Relaxed structures: SrSn2Bi

In SrSn2Bi, every Sn atom was replaced by Ga, Ge or Pb. Each began in the structure of SrSn2Bi, and the atoms and the lattice relaxed within its symmetry.

SrSn2Bi (P4/mmm), relaxed in PBEsol (our DFT code):
{"group": "P4/mmm", "cell": {"a": 4.782, "c": 5.023}, "sites": [["Bi", "1c", 0.5, 0.5, 0], ["Sn", "2e", 0, 0.5, 0.5], ["Sr", "1a", 0, 0, 0]]}

SrSn2Bi (P4/mmm), relaxed in vdW-DF3-opt1 (Quantum ESPRESSO):
{"group": "P4/mmm", "cell": {"a": 4.799, "c": 5.043}, "sites": [["Bi", "1c", 0.5, 0.5, 0], ["Sn", "2e", 0, 0.5, 0.5], ["Sr", "1a", 0, 0, 0]]}

SrSn2Bi (P4/mmm), relaxed in LAK (VASP):
{"group": "P4/mmm", "cell": {"a": 4.954, "c": 5.214}, "sites": [["Bi", "1c", 0.5, 0.5, 0], ["Sn", "2e", 0, 0.5, 0.5], ["Sr", "1a", 0, 0, 0]]}

SrSn2Bi (P4/mmm), relaxed in HSE06 (our DFT code):
{"group": "P4/mmm", "cell": {"a": 4.866, "c": 5.029}, "sites": [["Bi", "1c", 0.5, 0.5, 0], ["Sn", "2e", 0, 0.5, 0.5], ["Sr", "1a", 0, 0, 0]]}

SrGa2Bi (P4/mmm), unstable to distortion according to a learned potential, relaxed in PBEsol (our DFT code):
{"group": "P4/mmm", "cell": {"a": 4.682, "c": 4.606}, "sites": [["Bi", "1c", 0.5, 0.5, 0], ["Ga", "2e", 0, 0.5, 0.5], ["Sr", "1a", 0, 0, 0]]}

SrGa2Bi (P4/mmm), unstable to distortion according to a learned potential, relaxed in vdW-DF3-opt1 (Quantum ESPRESSO):
{"group": "P4/mmm", "cell": {"a": 4.691, "c": 4.662}, "sites": [["Bi", "1c", 0.5, 0.5, 0], ["Ga", "2e", 0, 0.5, 0.5], ["Sr", "1a", 0, 0, 0]]}

SrGa2Bi (P4/mmm), unstable to distortion according to a learned potential, relaxed in LAK (VASP):
{"group": "P4/mmm", "cell": {"a": 4.824, "c": 4.852}, "sites": [["Bi", "1c", 0.5, 0.5, 0], ["Ga", "2e", 0, 0.5, 0.5], ["Sr", "1a", 0, 0, 0]]}

SrGa2Bi (P4/mmm), unstable to distortion according to a learned potential, relaxed in HSE06 (our DFT code):
{"group": "P4/mmm", "cell": {"a": 4.757, "c": 4.706}, "sites": [["Bi", "1c", 0.5, 0.5, 0], ["Ga", "2e", 0, 0.5, 0.5], ["Sr", "1a", 0, 0, 0]]}

SrGe2Bi (P4/mmm), unstable to distortion according to a learned potential, relaxed in PBEsol (our DFT code):
{"group": "P4/mmm", "cell": {"a": 4.741, "c": 4.393}, "sites": [["Bi", "1c", 0.5, 0.5, 0], ["Ge", "2e", 0, 0.5, 0.5], ["Sr", "1a", 0, 0, 0]]}

SrGe2Bi (P4/mmm), unstable to distortion according to a learned potential, relaxed in vdW-DF3-opt1 (Quantum ESPRESSO):
{"group": "P4/mmm", "cell": {"a": 4.762, "c": 4.413}, "sites": [["Bi", "1c", 0.5, 0.5, 0], ["Ge", "2e", 0, 0.5, 0.5], ["Sr", "1a", 0, 0, 0]]}

SrGe2Bi (P4/mmm), unstable to distortion according to a learned potential, relaxed in LAK (VASP):
{"group": "P4/mmm", "cell": {"a": 4.87, "c": 4.584}, "sites": [["Bi", "1c", 0.5, 0.5, 0], ["Ge", "2e", 0, 0.5, 0.5], ["Sr", "1a", 0, 0, 0]]}

SrGe2Bi (P4/mmm), unstable to distortion according to a learned potential, relaxed in HSE06 (our DFT code):
{"group": "P4/mmm", "cell": {"a": 4.798, "c": 4.447}, "sites": [["Bi", "1c", 0.5, 0.5, 0], ["Ge", "2e", 0, 0.5, 0.5], ["Sr", "1a", 0, 0, 0]]}

SrPb2Bi (P4/mmm), relaxed in vdW-DF3-opt1 (Quantum ESPRESSO):
{"group": "P4/mmm", "cell": {"a": 4.903, "c": 5.124}, "sites": [["Bi", "1c", 0.5, 0.5, 0], ["Pb", "2e", 0, 0.5, 0.5], ["Sr", "1a", 0, 0, 0]]}

SrPb2Bi (P4/mmm), relaxed in LAK (VASP):
{"group": "P4/mmm", "cell": {"a": 5.127, "c": 5.283}, "sites": [["Bi", "1c", 0.5, 0.5, 0], ["Pb", "2e", 0, 0.5, 0.5], ["Sr", "1a", 0, 0, 0]]}

SrPb2Bi (P4/mmm), relaxed in HSE06 (our DFT code):
{"group": "P4/mmm", "cell": {"a": 4.916, "c": 5.262}, "sites": [["Bi", "1c", 0.5, 0.5, 0], ["Pb", "2e", 0, 0.5, 0.5], ["Sr", "1a", 0, 0, 0]]}

SrGa2Bi (P4/mmm), held on the lattice of SrSn2Bi, relaxed in r2SCAN (our DFT code):
{"group": "P4/mmm", "cell": {"a": 4.839, "c": 5.11}, "sites": [["Bi", "1c", 0.5, 0.5, 0], ["Ga", "2e", 0, 0.5, 0.5], ["Sr", "1a", 0, 0, 0]]}

SrGa2Bi (P4/mmm), held on the lattice of SrSn2Bi, relaxed in PBEsol (our DFT code):
{"group": "P4/mmm", "cell": {"a": 4.782, "c": 5.023}, "sites": [["Bi", "1c", 0.5, 0.5, 0], ["Ga", "2e", 0, 0.5, 0.5], ["Sr", "1a", 0, 0, 0]]}

SrGa2Bi (P4/mmm), held on the lattice of SrSn2Bi, relaxed in vdW-DF3-opt1 (Quantum ESPRESSO):
{"group": "P4/mmm", "cell": {"a": 4.799, "c": 5.043}, "sites": [["Bi", "1c", 0.5, 0.5, 0], ["Ga", "2e", 0, 0.5, 0.5], ["Sr", "1a", 0, 0, 0]]}

SrGa2Bi (P4/mmm), held on the lattice of SrSn2Bi, relaxed in LAK (VASP):
{"group": "P4/mmm", "cell": {"a": 4.954, "c": 5.214}, "sites": [["Bi", "1c", 0.5, 0.5, 0], ["Ga", "2e", 0, 0.5, 0.5], ["Sr", "1a", 0, 0, 0]]}

SrGa2Bi (P4/mmm), held on the lattice of SrSn2Bi, relaxed in HSE06 (our DFT code):
{"group": "P4/mmm", "cell": {"a": 4.866, "c": 5.029}, "sites": [["Bi", "1c", 0.5, 0.5, 0], ["Ga", "2e", 0, 0.5, 0.5], ["Sr", "1a", 0, 0, 0]]}
